Crystal record: CdSnGeZnO4 (Pm)

This crystal was built from CdSn2ZnO4 (Pm; itself made from SnO by substitution) by replacing 50% of the Sn by Ge in an ordered pattern.

We optimised the atoms and lattice with plane-wave HSE06 in our DFT code, keeping the symmetry. For comparison we relaxed it with r2SCAN (our DFT code), the machine-learned potential MACE-MPA-0 and SCAN+rVV10 (VASP).

Computing times, on virtual CPUs of a shared AMD EPYC server
Method | k-points | One run
HSE06 (our DFT code) | 6×8×3 | 1.8 min on 2 CPUs
r2SCAN (our DFT code) | 6×8×3 | 56 s on 1 CPU
SCAN+rVV10 (VASP) | 6×8×3 | not given
rSCAN (GPAW) | 6×8×3 | not given
DSH (VASP) | 3×4×2 | not given
MACE-MPA-0 | n/a | under 1 s on 1 CPU
One run is the wall time to compute the 8-atom cell from scratch, at fixed geometry with those k-points, plus any analysis of its bands, orbitals and charges, which differs between methods. One run of DSH (VASP) leaves out the run for its permittivity.

SCAN+rVV10 is the meta-GGA SCAN with nonlocal correlation for dispersion forces. SCAN+rVV10 typically makes a semiconductor's gap 0.8 eV too narrow.

Property | Method and value
Band gap (eV) | HSE06 gives 1.68, r2SCAN gives 1.06, SCAN+rVV10 gives 0.79
Formation energy (eV/atom) | HSE06 gives −1.147, r2SCAN gives −1.271, MACE-MPA-0 gives −1.291, SCAN+rVV10 gives −1.325
Volume per atom (Å³) | HSE06 gives 14.88, r2SCAN gives 14.53, MACE-MPA-0 gives 16.22, SCAN+rVV10 gives 14.04
Bulk modulus (GPa) | MACE-MPA-0 gives 33
Harmonic-mean electron mass (m_e) | r2SCAN gives 0.290
Harmonic-mean hole mass (m_e) | r2SCAN gives 0.68, SCAN+rVV10 gives 0.57
Shear modulus (GPa) | MACE-MPA-0 gives 17

In HSE06 the gap is indirect. Local-orbital LDA in the program CP2K disagrees on the bulk modulus, giving 72 GPa. PBEsol in our DFT code disagrees on the bulk modulus, giving 61 GPa.

At 0 K, HSE06 finds no imaginary vibration at the zone centre.

The crystal is monoclinic (Pm). Its primitive cell in extended XYZ format, in Å:
8
Lattice="4.808 0 -0.0736 0 3.173 0 -0.1183 0 7.8033" pbc="T T T"
O 4.734 0 3.237
O 0.718 1.586 0.752
O 2.625 0 7.38
O -0.043 1.586 5.67
Zn 3.832 1.586 7.315
Cd 1.466 0 5.376
Ge 1.722 0 1.243
Sn 3.647 1.586 3.847

Zn has 4 O at 1.96 to 1.99 Å; Cd has 4 O at 2.21 to 2.58 Å; Sn has 3 O at 2.02 to 2.08 Å.